Relaxed structures: CaSn2Bi2

One point defect at a time was put into CaSn2Bi2: Sn vacancy (site 1 of 2); Bi vacancy (next to 4 Bi, 4 Ca and 4 Sn); Bi interstitial. The perfect cell has 30 atoms. Its lattice was held, and the atoms relaxed.

CaSn2Bi2 (Cmcm), relaxed in r2SCAN:
{"group": "Cmcm", "cell": {"a": 4.705, "b": 27.302, "c": 4.648}, "sites": [["Bi", "4c", 0, 0.2521, 0.25], ["Bi", "4c", 0, 0.3689, 0.75], ["Ca", "4c", 0, 0.157, 0.75], ["Sn", "4c", 0, 0.0433, 0.25], ["Sn", "4c", 0, 0.4493, 0.25]]}

CaSn2Bi2 (Cmcm), relaxed in PBEsol:
{"group": "Cmcm", "cell": {"a": 4.676, "b": 26.314, "c": 4.622}, "sites": [["Bi", "4c", 0, 0.2514, 0.25], ["Bi", "4c", 0, 0.3641, 0.75], ["Ca", "4c", 0, 0.1533, 0.75], ["Sn", "4c", 0, 0.0461, 0.25], ["Sn", "4c", 0, 0.4513, 0.25]]}

A neutral Sn vacancy (site 1 of 2) in CaSn2Bi2 (Cmcm), 30-atom cell, relaxed in r2SCAN:
29
Lattice="-4.7052 0 4.6483 4.7052 0 9.2965 -2.3526 13.651 -4.6483" pbc="T T T"
Sn -2.353 12.153 -3.486
Sn -4.705 12.195 -1.162
Ca -2.384 9.39 -1.118
Ca 0 4.298 1.162
Bi -2.413 6.769 1.226
Bi -4.725 10 1.203
Bi 0 10.016 1.162
Sn -2.487 12.956 1.383
Sn 0.326 0.905 3.363
Bi 0.052 6.93 3.444
Sn -0.078 12.203 3.389
Bi -2.353 3.71 3.486
Bi -4.757 6.93 3.529
Ca -2.353 9.411 3.486
Sn -4.627 12.203 3.583
Sn -2.442 1.457 5.604
Sn -2.218 12.956 5.59
Bi -2.292 6.769 5.746
Ca 0.011 4.222 5.792
Bi 2.353 6.727 5.81
Bi 0.02 10 5.769
Sn 0 1.528 8.134
Bi -2.38 3.437 8.135
Bi 2.38 3.437 8.134
Bi 0 6.852 8.134
Ca -2.321 9.39 8.091
Ca -0.011 4.222 10.477
Sn 2.442 1.457 10.665
Sn -0.326 0.905 12.906

A neutral Sn vacancy (site 1 of 2) in CaSn2Bi2 (Cmcm), 30-atom cell, relaxed in PBEsol:
29
Lattice="-4.6758 0 4.6215 4.6758 0 9.243 -2.3379 13.1569 -4.6215" pbc="T T T"
Sn -2.338 11.933 -3.466
Sn -4.676 11.856 -1.155
Ca -2.364 9.158 -1.141
Ca 0 4.035 1.155
Bi -2.355 6.557 1.183
Bi -4.68 9.55 1.191
Bi 0 9.56 1.155
Sn -2.321 12.019 1.197
Sn -0.022 11.901 3.446
Sn 0.096 1.186 3.496
Bi -2.338 3.612 3.466
Bi -4.7 6.631 3.477
Bi 0.024 6.631 3.455
Ca -2.338 9.135 3.466
Sn -4.654 11.901 3.486
Sn -2.351 1.303 5.719
Bi -2.321 6.557 5.75
Bi 0.004 9.55 5.741
Sn -2.355 12.019 5.736
Ca -0.028 4.007 5.793
Bi 2.338 6.516 5.777
Bi 2.351 3.459 8.027
Sn 0 1.263 8.088
Bi -2.351 3.459 8.149
Bi 0 6.613 8.088
Ca -2.312 9.158 8.074
Ca 0.028 4.007 10.382
Sn 2.351 1.303 10.456
Sn -0.096 1.186 12.679

A neutral Bi vacancy (next to 4 Bi, 4 Ca and 4 Sn) in CaSn2Bi2 (Cmcm), 30-atom cell, relaxed in r2SCAN:
29
Lattice="-4.7052 0 4.6483 4.7052 0 9.2965 -2.3526 13.651 -4.6483" pbc="T T T"
Sn -2.31 12.307 -3.515
Sn -4.695 12.184 -1.339
Ca -2.368 9.432 -1.147
Bi -4.745 10.076 1.15
Ca -0.05 4.349 1.224
Bi -2.353 6.858 1.162
Bi 0.04 10.076 1.174
Sn -2.353 12.59 1.162
Sn -0.233 1.191 3.488
Bi -4.705 6.911 3.486
Bi 0 6.941 3.506
Ca -2.337 9.432 3.471
Sn -4.705 12.295 3.486
Bi -2.415 3.6 3.577
Sn -0.01 12.184 3.663
Sn 2.488 1.267 5.736
Ca 0 4.305 5.81
Bi -2.325 6.87 5.811
Bi 2.325 6.87 5.809
Sn -2.395 12.307 5.839
Sn -2.488 1.267 5.884
Bi 2.415 3.6 8.044
Sn 0.233 1.191 8.132
Bi -2.353 3.475 8.134
Bi 0 6.941 8.115
Ca -2.353 9.437 8.134
Ca 0.05 4.349 10.397
Sn 2.353 1.373 10.459
Sn 0 1.15 12.783

A neutral Bi vacancy (next to 4 Bi, 4 Ca and 4 Sn) in CaSn2Bi2 (Cmcm), 30-atom cell, relaxed in PBEsol:
29
Lattice="-4.6758 0 4.6215 4.6758 0 9.243 -2.3379 13.1569 -4.6215" pbc="T T T"
Sn -2.321 11.88 -3.489
Sn -4.684 11.828 -1.253
Ca -2.367 9.164 -1.168
Bi -4.694 9.563 1.147
Ca 0.01 4.077 1.159
Bi -2.338 6.579 1.155
Bi 0.018 9.563 1.164
Sn -2.338 11.942 1.155
Sn -0.044 1.2 3.454
Bi -2.337 3.609 3.476
Bi -4.676 6.644 3.466
Bi 0.021 6.647 3.459
Ca -2.309 9.164 3.478
Sn -4.676 11.885 3.466
Sn 0.008 11.828 3.564
Sn -2.369 1.201 5.749
Sn 2.369 1.201 5.805
Ca 0 4.024 5.777
Bi -2.295 6.603 5.768
Bi 2.295 6.603 5.786
Sn -2.355 11.88 5.799
Sn 0.044 1.2 8.1
Bi -2.338 3.509 8.088
Bi 2.337 3.609 8.078
Bi -0.021 6.647 8.095
Ca -2.338 9.168 8.088
Sn 2.338 1.269 10.398
Ca -0.01 4.077 10.395
Sn 0 1.213 12.709

A neutral Bi interstitial in CaSn2Bi2 (Cmcm), 30-atom cell, relaxed in r2SCAN:
31
Lattice="-4.7052 0 4.6483 4.7052 0 9.2965 -2.3526 13.651 -4.6483" pbc="T T T"
Sn -2.233 11.969 -3.341
Ca -2.335 9.356 -1.073
Sn -4.843 11.889 -1.074
Bi -2.095 6.906 1.223
Bi -4.75 9.559 1.219
Sn -2.32 11.945 1.289
Ca -0.186 4.194 1.36
Bi -0.167 9.615 1.367
Bi -4.472 6.724 3.501
Bi -2.671 3.83 3.577
Bi 0.163 6.798 3.594
Sn -4.795 12.031 3.581
Ca -2.437 9.432 3.718
Bi -0.213 12.55 3.736
Sn -1.292 0.964 3.753
Sn -4.328 1.343 4.34
Sn 1.368 1.111 5.028
Ca -0.303 4.049 5.825
Bi 2.691 6.785 5.759
Bi -2.185 6.826 5.916
Bi 0.12 9.549 5.909
Sn -2.255 11.859 5.926
Sn -2.469 1.015 6.688
Sn 0.338 1.419 7.869
Bi 2.281 3.815 8.049
Bi 0.34 6.631 8.021
Ca -2.362 9.377 8.147
Bi -2.581 3.753 8.248
Sn 2.344 1.515 10.302
Ca -0.029 4.116 10.367
Sn -0.656 0.947 10.919

A neutral Bi interstitial in CaSn2Bi2 (Cmcm), 30-atom cell, relaxed in PBEsol:
31
Lattice="-4.6758 0 4.6215 4.6758 0 9.243 -2.3379 13.1569 -4.6215" pbc="T T T"
Sn -2.397 11.647 -3.205
Ca -2.369 9.061 -1.066
Sn -4.941 11.569 -1.066
Bi -2.3 6.567 1.166
Bi -4.766 9.261 1.191
Ca -0.087 3.995 1.334
Bi -0.141 9.234 1.314
Sn -2.464 11.6 1.251
Bi -4.655 6.496 3.476
Bi -0.038 6.523 3.536
Bi -2.503 3.672 3.556
Ca -2.451 9.055 3.584
Sn -4.755 11.569 3.625
Bi -0.075 11.868 3.599
Sn -0.99 0.96 3.681
Sn -4.163 1.164 4.421
Sn 1.539 1.088 5.115
Ca -0.138 3.946 5.823
Bi -2.372 6.519 5.841
Bi 2.37 6.491 5.793
Bi 0.06 9.21 5.82
Sn -2.319 11.423 5.76
Sn -2.255 0.965 6.63
Sn 0.411 1.362 7.924
Bi 2.5 3.664 7.957
Bi 0.027 6.528 8.064
Ca -2.376 9.044 8.094
Bi -2.405 3.659 8.199
Sn 2.409 1.371 10.239
Ca 0.139 4.042 10.248
Sn -0.562 1.009 11.011
